Trigonal Li4PbP2 from first principles

Li4PbP2 was derived from Li4HgP2 (R-3m; itself made from Na4HgP2 by substitution) by replacing Hg by Pb.

How was it computed?
Structure relaxed by r2SCAN in the program VASP. Relaxed separately: PBEsol (VASP) and the machine-learned potential MACE-MPA-0.

Computing times, on virtual CPUs of a shared Intel Xeon server
Method | k-points | One run
r2SCAN (VASP) | 10×10×10 | not given
r2SCAN (GPAW) | 10×10×10 | 7.7 min on 8 CPUs
PBEsol (VASP) | 10×10×10 | not given
MACE-MPA-0 | n/a | under 1 s on 1 CPU
One run is the wall time to compute the 7-atom cell from scratch, at fixed geometry with those k-points, plus any analysis of its bands, orbitals and charges, which differs between methods.

A machine-learned potential finds that this structure, once disturbed, distorts and gains at least 66 meV per atom. The formation energy's elemental references include orthorhombic P. The density of states is a broadened average over interpolated bands, and can be 20% or more from the value at the Fermi level itself.

Where are the atoms?
The crystal is trigonal (R-3m). Its primitive cell in fractional coordinates:
a, b, c = 4.231, 4.231, 8.956 Å; α, β, γ = 103.66°, 103.66°, 60°
Li 0.2042 0.2042 0.6126
Li 0.4165 0.4165 0.2495
Li 0.7958 0.7958 0.3874
Li 0.5835 0.5835 0.7505
P 0.8967 0.8967 0.6901
P 0.1033 0.1033 0.3099
Pb 0 0 0

What does the calculation predict?
Method | Formation energy (eV/atom) | Volume per atom (Å³) | Bulk modulus (GPa) | Density of states at E_F (states/eV per atom)
r2SCAN | −0.467 | 19.08 | n/a | 0.31
PBEsol | −0.371 | 18.72 | n/a | 0.31
MACE-MPA-0 | −0.389 | 20.42 | 22 | n/a

It has no band gap in r2SCAN.

What is known of its stability?
At 0 K, MACE-MPA-0 finds it unstable, with imaginary vibration at the zone centre (down to 50i cm⁻¹).